Relaxed structures: Y6As2Sb3Bi

One point defect at a time was put into Y6As2Sb3Bi: Y vacancy (next to 2 As, 1 Bi and 3 Sb); Bi-on-Sb antisite (site 1 of 2). The perfect cell has 36 atoms. Its lattice was held, and the atoms relaxed.

A neutral Y vacancy (next to 2 As, 1 Bi and 3 Sb) in Y6As2Sb3Bi (P-1), 36-atom cell, relaxed in r2SCAN:
35
Lattice="1.9822 4.3047 -8.4211 9.3981 6.4548 -0.0087 9.3984 -6.4553 -0.0067" pbc="T T T"
Bi 11.55 2.151 -8.423
Y 4.99 4.322 -7.56
Y 14.394 6.42 -7.592
Sb 17.275 2.155 -7.058
Sb 7.992 0.012 -7.021
Sb 7.991 4.29 -7.015
Y 11.057 0.008 -6.265
Y 11.053 4.293 -6.27
Y 10.958 8.606 -6.273
As 4.464 2.145 -5.592
As 13.861 -0.101 -5.526
As 13.858 4.415 -5.513
Y 16.681 4.291 -4.895
Y 7.275 6.469 -4.883
Y 7.315 2.147 -4.839
Sb 10.364 -2.152 -4.238
Sb 10.397 2.153 -4.227
Sb 10.37 6.455 -4.23
Y 13.488 2.153 -3.691
Y 13.444 -2.167 -3.569
Y 4.053 0.022 -3.565
As 16.29 2.152 -2.858
As 6.902 0.012 -2.828
As 6.908 4.294 -2.833
Y 9.781 -4.297 -2.184
Y 9.788 -0.008 -2.183
Y 9.786 4.306 -2.189
Sb 12.787 0.002 -1.429
Sb 3.377 2.175 -1.367
Sb 12.828 4.294 -1.409
Y 6.436 -2.153 -0.84
Y 15.754 -0.019 -0.839
Y 6.364 2.173 -0.814
Bi 9.404 2.154 -0.015
Bi 9.396 6.451 -0.017

A neutral Y vacancy (next to 2 As, 1 Bi and 3 Sb) in Y6As2Sb3Bi (P-1), 36-atom cell, relaxed in PBEsol:
35
Lattice="1.945 4.2401 -8.3086 9.2622 6.3584 0.0011 9.2651 -6.3626 0.0014" pbc="T T T"
Bi 11.463 2.116 -8.297
Y 4.918 4.246 -7.457
Y 14.185 6.326 -7.47
Sb 16.981 2.122 -6.959
Sb 7.885 0.008 -6.92
Sb 7.884 4.226 -6.917
Y 10.894 0.006 -6.17
Y 10.89 4.227 -6.174
Y 10.781 8.477 -6.184
As 13.666 -0.076 -5.465
As 4.383 2.11 -5.517
As 13.657 4.331 -5.431
Y 7.204 2.115 -4.769
Y 16.441 4.23 -4.801
Y 7.173 6.367 -4.803
Sb 10.213 -2.122 -4.177
Sb 10.243 2.12 -4.162
Sb 10.219 6.356 -4.168
Y 13.281 2.113 -3.611
Y 13.249 -2.136 -3.532
Y 3.982 0.026 -3.506
As 6.792 0.009 -2.782
As 16.049 2.116 -2.8
As 6.802 4.232 -2.792
Y 9.623 -4.242 -2.162
Y 9.626 -0.005 -2.158
Y 9.636 4.24 -2.155
Sb 12.579 -0.046 -1.369
Sb 12.644 4.224 -1.374
Sb 3.306 2.184 -1.322
Y 6.362 -2.124 -0.82
Y 15.528 -0.018 -0.823
Y 6.272 2.138 -0.808
Bi 9.271 2.12 -0.006
Bi 9.263 6.357 -0.009

A neutral Bi-on-Sb antisite (site 1 of 2) in Y6As2Sb3Bi (P-1), 36-atom cell, relaxed in r2SCAN:
{"group": "P-1", "cell": {"a": 9.663, "b": 11.401, "c": 11.402, "alpha": 111.04, "beta": 94.74, "gamma": 114.96}, "sites": [["As", "2i", 0.3359, 0.7806, 0.4436], ["As", "2i", 0.3359, 0.1132, 0.7775], ["As", "2i", 0.3359, 0.447, 0.1099], ["Bi", "1a", 0, 0, 0], ["Bi", "1h", 0.5, 0.5, 0.5], ["Bi", "2i", 0.001, 0.3329, 0.333], ["Sb", "2i", 0.1682, 0.7253, 0.0534], ["Sb", "2i", 0.1682, 0.3921, 0.7199], ["Sb", "2i", 0.1683, 0.0589, 0.3868], ["Sb", "2i", 0.4998, 0.8335, 0.8334], ["Y", "2i", 0.0972, 0.203, 0.8618], ["Y", "2i", 0.0973, 0.8696, 0.5286], ["Y", "2i", 0.0973, 0.5363, 0.1954], ["Y", "2i", 0.2552, 0.5931, 0.5803], ["Y", "2i", 0.2563, 0.2569, 0.244], ["Y", "2i", 0.2575, 0.9252, 0.9132], ["Y", "2i", 0.4247, 0.3021, 0.6477], ["Y", "2i", 0.4248, 0.6369, 0.9793], ["Y", "2i", 0.4248, 0.9706, 0.3129]]}

A neutral Bi-on-Sb antisite (site 1 of 2) in Y6As2Sb3Bi (P-1), 36-atom cell, relaxed in PBEsol:
{"group": "P-1", "cell": {"a": 9.529, "b": 11.235, "c": 11.239, "alpha": 111.05, "beta": 94.8, "gamma": 114.84}, "sites": [["As", "2i", 0.3356, 0.1131, 0.7774], ["As", "2i", 0.3357, 0.7807, 0.4434], ["As", "2i", 0.3357, 0.4471, 0.1097], ["Bi", "1a", 0, 0, 0], ["Bi", "1h", 0.5, 0.5, 0.5], ["Bi", "2i", 0.0013, 0.3327, 0.3329], ["Sb", "2i", 0.1681, 0.7262, 0.0525], ["Sb", "2i", 0.1682, 0.393, 0.7188], ["Sb", "2i", 0.1684, 0.06, 0.3858], ["Sb", "2i", 0.4996, 0.8335, 0.8334], ["Y", "2i", 0.0983, 0.2038, 0.8616], ["Y", "2i", 0.0984, 0.5371, 0.1952], ["Y", "2i", 0.0985, 0.8706, 0.5284], ["Y", "2i", 0.2557, 0.5945, 0.5798], ["Y", "2i", 0.2571, 0.2578, 0.2429], ["Y", "2i", 0.2582, 0.9263, 0.9127], ["Y", "2i", 0.4252, 0.3022, 0.648], ["Y", "2i", 0.4253, 0.6373, 0.9793], ["Y", "2i", 0.4254, 0.9709, 0.313]]}
